Relaxed structures: Al4PAs2Sb

Films of Al4PAs2Sb with (11-20) faces were cut to different thicknesses. Each has the bulk's composition, and bare surfaces. Indices refer to the conventional cell of the ordered crystal (R3m). The in-plane lattice was held at the bulk's, and all atoms relaxed.

Al4PAs2Sb (R3m), relaxed in PBEsol (VASP):
{"group": "R3m", "cell": {"a": 4.062, "c": 39.918}, "sites": [["Al", "3a", 0, 0, 0.0039], ["Al", "3a", 0, 0, 0.244], ["Al", "3a", 0, 0, 0.5004], ["Al", "3a", 0, 0, 0.752], ["As", "3a", 0, 0, 0.0655], ["As", "3a", 0, 0, 0.8137], ["P", "3a", 0, 0, 0.5599], ["Sb", "3a", 0, 0, 0.3105]]}

The (11-20) surface of Al4PAs2Sb (R3m), 4.1 Å film, relaxed in PBEsol (VASP):
16
Lattice="13.5112 0 0 -1.2212 6.9287 0 0 0 15.031" pbc="T T F"
Sb 11.554 5.434 5.991
As 5.443 1.921 6.311
As 1.8 3.608 6.296
P 9.045 0.282 6.491
Al 6.866 0.218 7.312
Al 3.218 1.896 7.306
Al -0.435 3.674 7.279
Al 9.206 5.486 7.252
Al 6.256 3.682 7.719
Al 2.608 5.361 7.725
Al 0.176 0.209 7.752
Al 9.817 2.022 7.779
P 8.435 3.746 8.54
As 2.41 0.144 8.735
As 4.833 5.385 8.72
Sb 12.164 1.969 9.04

The (11-20) surface of Al4PAs2Sb (R3m), 6.1 Å film, relaxed in PBEsol (VASP):
24
Lattice="13.5112 0 0 -1.2212 6.9287 0 0 0 17.062" pbc="T T F"
Sb 11.617 5.711 6.038
As 5.58 2.18 6.319
As 1.975 3.926 6.294
P 9.109 0.394 6.44
Al -0.395 3.683 6.795
Al 3.237 1.947 6.95
Al 6.852 0.206 6.958
Al 9.133 5.403 6.965
As 2.432 0.219 8.531
Al 9.506 1.497 8.531
Sb 12.151 1.952 8.531
Al 6.088 3.245 8.531
P 8.457 3.719 8.531
Al 2.41 4.946 8.531
As 4.85 5.42 8.531
Al 12.275 6.59 8.531
Al 6.852 0.206 10.104
Al 3.237 1.947 10.112
Al 9.133 5.403 10.097
Al -0.395 3.683 10.267
P 9.109 0.394 10.622
As 5.58 2.18 10.743
As 1.975 3.926 10.768
Sb 11.617 5.711 11.024

The (11-20) surface of Al4PAs2Sb (R3m), 8.1 Å film, relaxed in PBEsol (VASP):
32
Lattice="13.5112 0 0 -1.2212 6.9287 0 0 0 19.093" pbc="T T F"
Sb 11.585 5.673 5.88
As 5.596 2.175 6.295
As 1.978 3.933 6.299
P 9.111 0.396 6.525
Al -0.39 3.779 6.886
Al 6.866 0.263 7.123
Al 3.29 2.016 7.062
Al 9.206 5.464 7.105
Al -1.176 6.734 8.222
Al 6.122 3.332 8.405
Al 9.563 1.597 8.5
Al 2.43 5.037 8.451
As 2.456 0.286 8.556
Sb 12.199 2.036 8.615
P 8.469 3.773 8.584
As 4.87 5.47 8.645
As 5.48 2.006 10.448
P 9.08 0.309 10.509
As 1.846 3.751 10.537
Sb 11.589 5.5 10.478
Al 3.04 1.572 10.642
Al 8.952 5.061 10.593
Al 5.512 6.797 10.688
Al -0.566 3.27 10.871
Al 9.817 1.999 11.988
Al 6.255 3.727 11.97
Al 2.68 5.481 12.031
Al 0.221 0.314 12.207
P 8.5 3.86 12.568
As 2.589 0.469 12.794
As 4.986 5.64 12.798
Sb 12.196 2.209 13.213

The (11-20) surface of Al4PAs2Sb (R3m), 10.2 Å film, relaxed in PBEsol (VASP):
40
Lattice="13.5112 0 0 -1.2212 6.9287 0 0 0 21.124" pbc="T T F"
Sb 11.587 5.744 5.914
As 2.016 3.978 6.299
As 5.619 2.218 6.35
P 9.135 0.417 6.552
Al -0.369 3.814 6.776
Al 3.298 2.045 7.05
Al 6.888 0.284 7.099
Al 9.212 5.474 7.124
Al -1.18 6.758 8.29
Sb 12.185 2.056 8.428
As 2.465 0.297 8.528
Al 6.124 3.34 8.491
Al 2.454 5.06 8.472
Al 9.566 1.601 8.552
P 8.473 3.773 8.607
As 4.879 5.481 8.583
P 9.082 0.348 10.562
Al 3.059 1.61 10.562
As 5.516 2.077 10.562
Al -0.5 3.353 10.562
As 1.914 3.819 10.562
Al 8.952 5.089 10.562
Sb 11.592 5.569 10.562
Al 5.508 6.833 10.562
P 8.473 3.773 12.517
As 4.879 5.481 12.541
As 2.465 0.297 12.596
Al 9.566 1.601 12.572
Al 6.124 3.34 12.633
Sb 12.185 2.056 12.696
Al 2.454 5.06 12.652
Al -1.18 6.758 12.834
Al 6.888 0.284 14.025
Al 9.212 5.474 14
Al 3.298 2.045 14.074
Al -0.369 3.814 14.348
P 9.135 0.417 14.571
As 5.619 2.218 14.774
As 2.016 3.978 14.825
Sb 11.587 5.744 15.21
